Relaxed structures: TaVO5

In TaVO5, one V atom in 4 was replaced by Ag, Cd or Pb. All runs used one cell of 28 atoms, in which the atoms and the lattice relaxed.

TaVO5 (Pnma), relaxed in HSE06:
{"group": "Pnma", "cell": {"a": 11.87, "b": 5.535, "c": 6.964}, "sites": [["O", "4a", 0, 0, 0], ["O", "4c", 0.0751, 0.75, 0.6739], ["O", "4c", 0.2057, 0.25, 0.0298], ["O", "8d", 0.1244, 0.5023, 0.3417], ["Ta", "4c", 0.0592, 0.25, 0.157], ["V", "4c", 0.154, 0.75, 0.4699]]}

TaVO5 (Pnma), relaxed in PBE0:
{"group": "Pnma", "cell": {"a": 11.873, "b": 5.535, "c": 6.964}, "sites": [["O", "4a", 0, 0, 0], ["O", "4c", 0.0751, 0.75, 0.6738], ["O", "4c", 0.2057, 0.25, 0.0299], ["O", "8d", 0.1244, 0.5025, 0.3417], ["Ta", "4c", 0.0591, 0.25, 0.1569], ["V", "4c", 0.154, 0.75, 0.47]]}

Ag substituting for V in TaVO5 (Pnma), 1 in 4, spin-polarized, relaxed in HSE06:
28
Lattice="0 5.5844 0 0.023 0 6.8547 12.2449 0 0.0405" pbc="T T T"
O 12.065 2.832 0.069
O 12.065 5.545 0.069
V 8.088 4.188 0.185
Ag 3.82 1.396 0.493
Ta 0.627 1.396 0.956
O 5.642 1.396 1.133
O 7.908 2.834 1.176
O 7.908 5.543 1.176
O 11.276 1.396 2.238
O 1.633 2.815 2.243
O 1.633 5.562 2.243
Ta 7.043 1.396 2.255
V 1.979 4.188 3.151
O 8.72 1.396 3.392
O 6.2 0.041 3.477
O 6.2 2.751 3.477
O 3.693 4.188 3.597
V 10.391 1.396 3.658
Ta 5.525 4.188 4.364
O 10.829 0.003 4.497
O 10.829 2.789 4.497
O 0.984 4.188 4.552
Ta 11.563 4.188 5.705
O 6.914 4.188 5.785
O 4.353 3.538 6.135
O 4.353 4.839 6.135
O 9.664 4.188 6.434
O 2.069 1.396 6.623

Ag substituting for V in TaVO5 (Pnma), 1 in 4, spin-polarized, relaxed in PBEsol:
28
Lattice="0 5.5942 0 0.0102 0 6.8591 12.249 0 0.0177" pbc="T T T"
O 12.08 2.838 0.054
O 12.08 5.553 0.054
V 8.09 4.196 0.175
Ag 3.818 1.399 0.454
Ta 0.66 1.399 0.972
O 5.631 1.399 1.119
O 7.916 2.83 1.17
O 7.916 5.561 1.17
Ta 7.046 1.399 2.245
O 11.252 1.399 2.175
O 1.613 2.805 2.252
O 1.613 5.586 2.252
V 1.968 4.196 3.166
O 8.7 1.399 3.393
O 6.198 0.04 3.463
O 6.198 2.757 3.463
V 10.397 1.399 3.624
O 3.692 4.196 3.609
Ta 5.52 4.196 4.35
O 10.851 2.801 4.464
O 10.851 5.59 4.464
O 0.991 4.196 4.579
Ta 11.556 4.196 5.7
O 6.875 4.196 5.789
O 4.326 3.539 6.147
O 4.326 4.852 6.147
O 9.658 4.196 6.401
O 2.045 1.399 6.585

Ag substituting for V in TaVO5 (Pnma), 1 in 4, spin-polarized, relaxed in r2SCAN:
28
Lattice="0 5.5996 0 0.0314 0 6.827 12.239 0 0.0554" pbc="T T T"
O 12.069 2.843 0.074
O 12.069 5.556 0.074
V 8.088 4.2 0.218
Ag 3.802 1.4 0.497
Ta 0.653 1.4 0.94
O 5.642 1.4 1.142
O 7.932 2.834 1.217
O 7.932 5.565 1.217
O 11.217 1.4 2.163
O 1.637 2.805 2.216
O 1.637 5.594 2.216
Ta 7.044 1.4 2.277
V 1.991 4.2 3.128
O 6.197 0.041 3.497
O 8.695 1.4 3.45
O 6.197 2.759 3.497
V 10.394 1.4 3.628
O 3.708 4.2 3.58
Ta 5.518 4.2 4.376
O 10.875 2.804 4.452
O 1.023 4.2 4.543
O 10.875 5.596 4.452
Ta 11.566 4.2 5.688
O 6.879 4.2 5.819
O 4.31 3.542 6.154
O 4.31 4.858 6.154
O 9.667 4.2 6.39
O 2.064 1.4 6.525

Ag substituting for V in TaVO5 (Pnma), 1 in 4, spin-polarized, relaxed in r2SCAN+rVV10:
28
Lattice="0 5.5962 0 0.0575 0 6.7726 12.1743 0 0.102" pbc="T T T"
O 12.017 2.846 0.101
O 12.017 5.548 0.101
V 8.046 4.197 0.276
Ag 3.762 1.399 0.528
Ta 0.671 1.399 0.907
O 5.601 1.399 1.189
O 7.912 2.83 1.272
O 7.912 5.565 1.272
O 11.132 1.399 2.129
O 1.664 0.004 2.165
O 1.664 2.794 2.165
Ta 7.009 1.399 2.32
V 2.012 4.197 3.075
O 6.176 0.044 3.54
O 8.65 1.399 3.507
O 6.176 2.754 3.54
O 3.713 4.197 3.547
V 10.354 1.399 3.616
O 10.864 2.803 4.421
Ta 5.489 4.197 4.406
O 10.864 5.591 4.421
O 1.059 4.197 4.487
Ta 11.528 4.197 5.668
O 6.835 4.197 5.858
O 4.259 3.537 6.15
O 4.259 4.857 6.15
O 2.084 1.399 6.407
O 9.634 4.197 6.353

Ag substituting for V in TaVO5 (Pnma), 1 in 4, spin-polarized, relaxed in PBE0:
28
Lattice="0 5.5828 0 0.0217 0 6.86 12.2477 0 0.0383" pbc="T T T"
O 12.064 2.831 0.068
O 12.064 5.543 0.068
V 8.09 4.187 0.181
Ag 3.823 1.396 0.49
Ta 0.624 1.396 0.956
O 5.643 1.396 1.134
O 7.911 2.833 1.173
O 7.911 5.541 1.173
O 11.285 1.396 2.247
O 1.631 2.816 2.247
O 1.631 5.559 2.247
Ta 7.047 1.396 2.251
V 1.978 4.187 3.155
O 8.722 1.396 3.391
O 6.203 0.041 3.477
O 6.203 2.751 3.477
O 3.693 4.187 3.599
V 10.393 1.396 3.66
Ta 5.527 4.187 4.362
O 10.828 0.004 4.502
O 10.828 2.788 4.502
O 0.981 4.187 4.557
Ta 11.566 4.187 5.706
O 6.914 4.187 5.787
O 4.354 3.537 6.137
O 4.354 4.837 6.137
O 9.662 4.187 6.435
O 2.068 1.396 6.634

Cd substituting for V in TaVO5 (Pnma), 1 in 4, spin-polarized, relaxed in HSE06:
28
Lattice="0 5.5819 0 -0.2764 0 7.0256 12.2695 0 -0.4701" pbc="T T T"
O 12.118 2.817 -0.277
O 12.118 5.556 -0.277
V 8.17 4.186 -0.146
O 2.178 1.395 0.587
O 5.626 1.395 0.627
O 7.906 2.833 0.8
O 7.906 5.54 0.8
Ta 0.51 1.395 1.254
Ta 6.918 1.395 1.863
O 11.089 1.395 1.949
O 1.188 2.837 2.714
O 1.188 5.536 2.714
O 6.105 0.03 3.037
O 6.105 2.761 3.037
O 8.592 1.395 3.071
V 10.246 1.395 3.39
V 1.643 4.186 3.532
O 3.513 4.186 3.533
Ta 5.54 4.186 4.06
O 10.676 2.798 4.258
O 10.676 5.574 4.258
O 0.848 4.186 5.049
O 4.202 3.14 5.291
O 4.202 5.233 5.291
O 6.791 4.186 5.492
Ta 11.332 4.186 5.531
O 9.46 4.186 6.299
Cd 3.604 1.395 6.547

Cd substituting for V in TaVO5 (Pnma), 1 in 4, spin-polarized, relaxed in PBEsol:
28
Lattice="0 5.5906 0 -0.2345 0 7.0432 12.2397 0 -0.3998" pbc="T T T"
O 12.113 2.819 -0.228
O 12.113 5.566 -0.228
V 8.144 4.193 -0.048
O 2.222 1.398 0.547
O 5.589 1.398 0.727
O 7.885 2.827 0.899
O 7.885 5.558 0.899
Ta 0.549 1.398 1.239
Ta 6.893 1.398 1.978
O 11.091 1.398 1.992
O 1.214 2.823 2.679
O 1.214 5.563 2.679
O 6.106 0.026 3.139
O 8.578 1.398 3.145
O 6.106 2.769 3.139
V 10.25 1.398 3.453
V 1.663 4.193 3.513
O 3.508 4.193 3.503
Ta 5.531 4.193 4.193
O 10.682 2.808 4.326
O 10.682 5.578 4.326
O 0.867 4.193 5.034
O 4.178 3.075 5.261
O 4.178 5.311 5.261
O 6.781 4.193 5.617
Ta 11.335 4.193 5.609
O 9.485 4.193 6.386
Cd 3.707 1.398 6.527

Cd substituting for V in TaVO5 (Pnma), 1 in 4, spin-polarized, relaxed in r2SCAN:
28
Lattice="0 5.5874 0 -0.2929 0 7.0186 12.2203 0 -0.5004" pbc="T T T"
O 12.097 2.817 -0.306
O 12.097 5.564 -0.306
V 8.15 4.191 -0.142
O 5.6 1.397 0.578
O 2.218 1.397 0.656
O 7.896 2.827 0.812
O 7.896 5.554 0.812
Ta 0.519 1.397 1.274
Ta 6.871 1.397 1.851
O 10.982 1.397 1.859
O 1.124 2.822 2.748
O 1.124 5.559 2.748
O 6.056 0.027 3.013
O 6.056 2.767 3.013
O 8.52 1.397 3.099
V 10.199 1.397 3.345
O 3.477 4.191 3.439
V 1.616 4.191 3.547
Ta 5.494 4.191 4.056
O 10.67 2.81 4.202
O 10.67 5.572 4.202
O 0.89 4.191 5.102
O 4.137 3.095 5.204
O 4.137 5.286 5.204
O 6.732 4.191 5.496
Ta 11.289 4.191 5.499
O 9.425 4.191 6.261
Cd 3.553 1.397 6.471

Cd substituting for V in TaVO5 (Pnma), 1 in 4, spin-polarized, relaxed in r2SCAN+rVV10:
28
Lattice="0 5.5723 0 -0.331 0 6.9689 12.1225 0 -0.5675" pbc="T T T"
O 12.022 2.807 -0.359
O 12.022 5.552 -0.359
V 8.102 4.179 -0.189
O 5.565 1.393 0.459
O 2.237 1.393 0.746
O 7.861 2.816 0.769
O 7.861 5.542 0.769
Ta 0.512 1.393 1.305
O 10.817 1.393 1.734
Ta 6.802 1.393 1.767
O 1.044 2.807 2.79
O 1.044 5.551 2.79
O 5.968 0.027 2.918
O 5.968 2.759 2.918
O 8.409 1.393 3.074
V 10.094 1.393 3.248
O 3.418 4.179 3.333
V 1.579 4.179 3.555
Ta 5.41 4.179 3.963
O 10.603 2.806 4.083
O 10.603 5.552 4.083
O 4.045 3.082 5.112
O 0.926 4.179 5.137
O 4.045 5.277 5.112
O 6.635 4.179 5.415
Ta 11.192 4.179 5.394
O 9.327 4.179 6.141
Cd 3.425 1.393 6.376

Cd substituting for V in TaVO5 (Pnma), 1 in 4, spin-polarized, relaxed in PBE0:
28
Lattice="0 5.5812 0 -0.2791 0 7.0263 12.2666 0 -0.4751" pbc="T T T"
O 12.115 2.817 -0.281
O 12.115 5.555 -0.281
V 8.168 4.186 -0.153
O 2.179 1.395 0.595
O 5.624 1.395 0.62
O 7.905 2.833 0.794
O 7.905 5.538 0.794
Ta 0.509 1.395 1.256
Ta 6.916 1.395 1.856
O 11.084 1.395 1.945
O 1.185 2.837 2.717
O 1.185 5.535 2.717
O 6.102 0.03 3.031
O 6.102 2.761 3.031
O 8.589 1.395 3.068
V 10.242 1.395 3.386
V 1.642 4.186 3.534
O 3.511 4.186 3.533
Ta 5.535 4.186 4.053
O 10.673 2.797 4.254
O 10.673 5.575 4.254
O 0.848 4.186 5.052
O 4.2 3.14 5.292
O 4.2 5.232 5.292
O 6.786 4.186 5.487
Ta 11.328 4.186 5.527
O 9.454 4.186 6.293
Cd 3.597 1.395 6.547

Pb substituting for V in TaVO5 (Pnma), 1 in 4, spin-polarized, relaxed in HSE06:
28
Lattice="0.1091 5.5661 -0.0494 0.0148 -0.0616 7.0084 12.022 0.2317 0.0231" pbc="T T T"
O 11.977 5.735 -0.024
O 2.281 1.127 0.132
O 12.022 2.976 0.066
V 7.95 4.359 0.19
Ta 0.654 1.282 1.069
O 7.616 2.949 1.138
O 7.675 5.693 1.179
O 5.219 1.551 1.46
O 11.122 1.552 2.325
Ta 6.87 1.674 2.382
O 1.562 2.663 2.358
O 1.475 5.389 2.365
V 1.906 4.042 3.239
O 8.577 1.542 3.37
O 6.338 5.588 3.437
O 6.169 2.897 3.646
O 3.623 4.108 3.561
V 10.231 1.461 3.761
O 10.674 5.591 4.52
Ta 5.238 4.279 4.626
O 10.648 2.784 4.702
O 1.013 3.994 4.71
O 4.759 0.527 5.169
O 6.928 4.327 5.902
Ta 11.403 4.251 5.876
O 4.399 3.482 6.107
O 9.586 4.288 6.684
Pb 4.181 1.588 6.785

Pb substituting for V in TaVO5 (Pnma), 1 in 4, spin-polarized, relaxed in PBEsol:
28
Lattice="0.099 5.5814 -0.0246 0.031 -0.031 6.9964 12.0096 0.2114 0.0517" pbc="T T T"
O 11.968 5.723 0.033
O 2.294 1.152 0.087
O 12.01 2.956 0.113
V 7.918 4.33 0.244
Ta 0.693 1.273 1.073
O 7.533 2.916 1.146
O 7.677 5.677 1.268
O 5.18 1.473 1.508
O 11.131 1.539 2.344
Ta 6.838 1.581 2.449
O 1.579 2.651 2.361
O 1.501 5.412 2.363
V 1.928 4.045 3.25
O 8.569 1.572 3.383
O 3.649 4.1 3.573
O 6.305 5.66 3.552
O 6.157 2.899 3.683
V 10.236 1.474 3.787
Ta 5.292 4.308 4.614
O 10.656 5.609 4.586
O 10.654 2.814 4.725
O 1.027 4.019 4.726
O 4.607 0.599 5.036
Ta 11.406 4.263 5.921
O 6.911 4.422 5.914
O 4.419 3.623 6.17
O 9.583 4.27 6.734
Pb 4.24 1.675 6.762

Pb substituting for V in TaVO5 (Pnma), 1 in 4, spin-polarized, relaxed in r2SCAN:
28
Lattice="0.1237 5.5633 -0.046 0.0243 -0.0575 6.9901 12.0007 0.2637 0.0397" pbc="T T T"
O 2.279 1.077 0.069
O 12.06 3.06 0.131
V 7.943 4.376 0.225
Ta 0.67 1.263 1.052
O 7.593 2.957 1.152
O 7.704 5.715 1.247
O 5.19 1.573 1.499
O 11.09 1.602 2.299
O 1.447 5.334 2.31
Ta 6.85 1.678 2.43
O 1.629 2.581 2.361
V 1.936 4.004 3.217
O 8.561 1.606 3.419
O 3.656 4.129 3.524
O 6.346 5.628 3.475
O 6.165 2.929 3.689
V 10.232 1.456 3.761
O 10.67 5.519 4.444
Ta 5.249 4.337 4.63
O 1.065 3.965 4.709
O 10.71 2.726 4.766
O 4.7 0.622 5.089
Ta 11.415 4.266 5.87
O 6.9 4.406 5.92
O 4.365 3.599 6.136
O 9.59 4.295 6.675
Pb 4.184 1.668 6.776
O 11.956 5.76 6.919

Pb substituting for V in TaVO5 (Pnma), 1 in 4, spin-polarized, relaxed in r2SCAN+rVV10:
28
Lattice="0.1725 5.5038 -0.0645 -0.011 -0.0801 6.9089 11.9123 0.3677 -0.0207" pbc="T T T"
O 2.246 0.914 0.026
O 0.171 2.841 0.15
V 7.959 4.401 0.202
Ta 0.636 1.219 1.038
O 7.663 2.985 1.128
O 5.227 1.666 1.341
O 7.796 5.715 1.258
O 10.935 1.725 2.159
O 1.346 5.176 2.228
O 1.729 2.43 2.333
Ta 6.795 1.749 2.379
V 1.957 3.901 3.148
O 3.651 4.153 3.405
O 6.138 0.163 3.467
O 8.483 1.686 3.455
O 6.117 3.011 3.614
V 10.154 1.456 3.653
O 10.636 5.386 4.164
Ta 5.212 4.415 4.58
O 10.748 2.613 4.729
O 1.141 3.837 4.664
O 4.59 0.754 4.986
Ta 11.359 4.269 5.697
O 6.798 4.439 5.879
O 4.23 3.71 6.057
O 9.531 4.296 6.469
O 11.642 0.347 6.723
Pb 3.971 1.789 6.671

Pb substituting for V in TaVO5 (Pnma), 1 in 4, spin-polarized, relaxed in PBE0:
28
Lattice="0.108 5.568 -0.0492 0.0163 -0.0613 7.0103 12.0253 0.2295 0.0255" pbc="T T T"
O 11.984 5.727 -0.015
O 2.282 1.132 0.132
O 12.018 2.967 0.06
V 7.951 4.36 0.191
Ta 0.655 1.285 1.067
O 7.617 2.951 1.143
O 7.67 5.695 1.176
O 5.217 1.549 1.467
O 11.128 1.552 2.329
Ta 6.873 1.674 2.383
O 1.56 2.671 2.353
O 1.479 5.396 2.368
V 1.905 4.046 3.24
O 8.581 1.537 3.371
O 6.342 5.582 3.437
O 3.624 4.108 3.563
O 6.17 2.892 3.652
V 10.234 1.465 3.763
O 10.682 5.604 4.533
Ta 5.237 4.274 4.63
O 10.643 2.795 4.697
O 1.012 3.996 4.71
O 4.766 0.52 5.176
O 6.931 4.325 5.905
Ta 11.406 4.252 5.879
O 4.404 3.473 6.109
O 9.589 4.291 6.689
Pb 4.189 1.579 6.79
